Relaxed structures: Cs2O6BrCl

Films of Cs2O6BrCl with (010) faces were cut to different thicknesses. Each has the bulk's composition, and bare surfaces. Indices refer to the conventional cell of the ordered crystal (Cm). On the hexagonal axes of the simpler crystal in which Cl and Br aren't told apart, (010) is of the type {11-20}. The in-plane lattice was held at the bulk's, and all atoms relaxed.

The (010) surface of Cs2O6BrCl (Cm), 6.4 Å film, relaxed in PBEsol (VASP):
20
Lattice="9.234 0.0157 0 -0.3573 6.6074 0 0 0 18.8645" pbc="T T F"
O 2.154 1.336 6.768
O 6.86 1.514 6.762
Cl 2.069 0.289 7.826
Cs -0.1 3.274 7.814
Br 6.815 0.284 7.888
Cs 4.427 3.2 7.873
O 0.279 6.437 7.892
O 4.859 6.392 7.945
O 2.35 0.986 9.134
O 7.076 1.076 9.358
O 6.897 4.379 9.507
O 2.171 4.289 9.73
O 5.037 3.088 10.919
O 0.458 3.133 10.973
Cl 1.891 3.593 11.039
Br 6.637 3.588 10.976
Cs 4.249 6.504 10.992
Cs -0.278 6.578 11.051
O 1.976 4.64 12.096
O 6.681 4.818 12.103

The (010) surface of Cs2O6BrCl (Cm), 9.6 Å film, relaxed in PBEsol (VASP):
30
Lattice="9.234 0.0157 0 -0.3573 6.6074 0 0 0 22.0577" pbc="T T F"
O 2.112 1.473 6.732
O 6.817 1.603 6.69
Cl 2.063 0.378 7.744
Br 6.812 0.355 7.799
Cs -0.151 3.345 7.834
O 0.287 6.485 7.799
Cs 4.419 3.253 7.914
O 4.876 6.404 7.859
O 2.344 1.022 9.076
O 7.063 1.134 9.275
O 6.863 4.397 9.701
O 2.136 4.29 9.825
O 5.013 3.047 11.029
O 0.442 3.076 11.029
Cl 1.908 3.421 11.029
Br 6.659 3.383 11.029
Cs -0.273 6.506 11.029
Cs 4.269 6.478 11.029
O 2.136 4.29 12.232
O 6.863 4.397 12.357
O 7.063 1.134 12.783
O 2.344 1.022 12.981
Cs 4.419 3.253 14.143
Cs -0.151 3.345 14.224
O 4.876 6.404 14.199
Cl 2.063 0.378 14.314
Br 6.812 0.355 14.259
O 0.287 6.485 14.259
O 2.112 1.473 15.326
O 6.817 1.603 15.368

The (010) surface of Cs2O6BrCl (Cm), 12.8 Å film, relaxed in PBEsol (VASP):
40
Lattice="9.234 0.0157 0 -0.3573 6.6074 0 0 0 25.2509" pbc="T T F"
O 2.111 1.489 6.735
O 6.815 1.614 6.696
Cl 2.055 0.397 7.75
Br 6.802 0.372 7.811
Cs -0.155 3.37 7.817
O 0.275 6.516 7.808
Cs 4.416 3.277 7.899
O 4.865 6.425 7.867
O 2.34 1.044 9.08
O 7.047 1.158 9.285
O 6.864 4.424 9.67
O 2.141 4.332 9.786
O 0.448 3.106 10.979
O 5.006 3.088 11.007
Br 6.648 3.436 11.016
Cl 1.911 3.469 10.995
Cs -0.295 6.545 11.023
Cs 4.249 6.521 11.028
O 2.121 4.346 12.193
O 6.846 4.471 12.327
O 7.024 1.167 12.924
O 2.3 1.042 13.058
Br 6.826 0.132 14.234
Cs -0.117 3.241 14.228
Cs 4.427 3.217 14.222
O 4.827 6.392 14.244
Cl 2.089 0.165 14.256
O 0.27 6.41 14.271
O 2.32 1.028 15.465
O 7.043 1.121 15.581
O 6.868 4.461 15.966
O 2.161 4.348 16.17
Cs 0.024 0.066 17.434
O 5.044 3.121 17.384
O 0.453 3.212 17.443
Br 6.623 3.675 17.44
Cs 4.237 6.581 17.352
Cl 1.876 3.701 17.501
O 1.932 4.793 18.516
O 6.636 4.918 18.555
